MnPtAgGa (F-43m)

This crystal was derived from MnCoAgGe (F-43m; itself made from MnPd2Ge by substitution) by replacing Co by Pt, then replacing Ge by Ga.

Structure relaxed by PBEsol in the program GPAW. Also run on that structure: r2SCAN+rVV10 (VASP). Relaxed separately: the machine-learned potential MACE-MPA-0 and LDA (VASP).

Computing times, on virtual CPUs of a shared server
Method | k-points | One run
PBEsol (GPAW) | 11×11×11 | 1.9 min on 2 CPUs
LDA (VASP) | 11×11×11 | not given
r2SCAN+rVV10 (VASP) | 11×11×11 | not given
MACE-MPA-0 | n/a | under 1 s on 1 CPU
One run is the wall time to compute the 4-atom cell from scratch, at fixed geometry with those k-points, plus any analysis of its bands, orbitals and charges, which differs between methods.

The density of states is a broadened average over interpolated bands, and can be 20% or more from the value at the Fermi level itself. The formation energy's elemental references include antiferromagnetic fcc Mn. The Fermi velocity is from interpolated bands, which at times puts it 10 to 20% too low. Bulk MnPtAgGa was computed with parallel spins. At its relaxed geometry under PBEsol, one antiparallel start ends about 80 meV per magnetic atom higher, and no other order was tried.

The crystal is cubic (F-43m). Its primitive cell in extended XYZ format, in Å:
4
Lattice="0 3.1021 3.1021 3.1021 0 3.1021 3.1021 3.1021 0" pbc="T T T"
Mn 3.102 3.102 3.102
Pt 1.551 1.551 1.551
Ga 0 0 0
Ag 4.653 4.653 4.653

At 0 K, MACE-MPA-0 finds almost no stiffness against one strain.

Property | PBEsol | MACE-MPA-0 | r2SCAN+rVV10 | LDA
Formation energy (eV/atom) | −0.192 | −0.246 | n/a | −0.096
Spin moment per atom (μB) | 0.98 | n/a | 1.04 | 0.91
Volume per atom (Å³) | 14.93 | 15.65 | n/a | 14.37
Density of states at E_F (states/eV per atom) | 0.45 | n/a | 0.36 | 0.50
Mean Fermi velocity (10⁵ m/s) | 6.4 | n/a | 8.6 | 5.5

It has no band gap in PBEsol, and the states at the Fermi level are mainly Mn d and Pt d.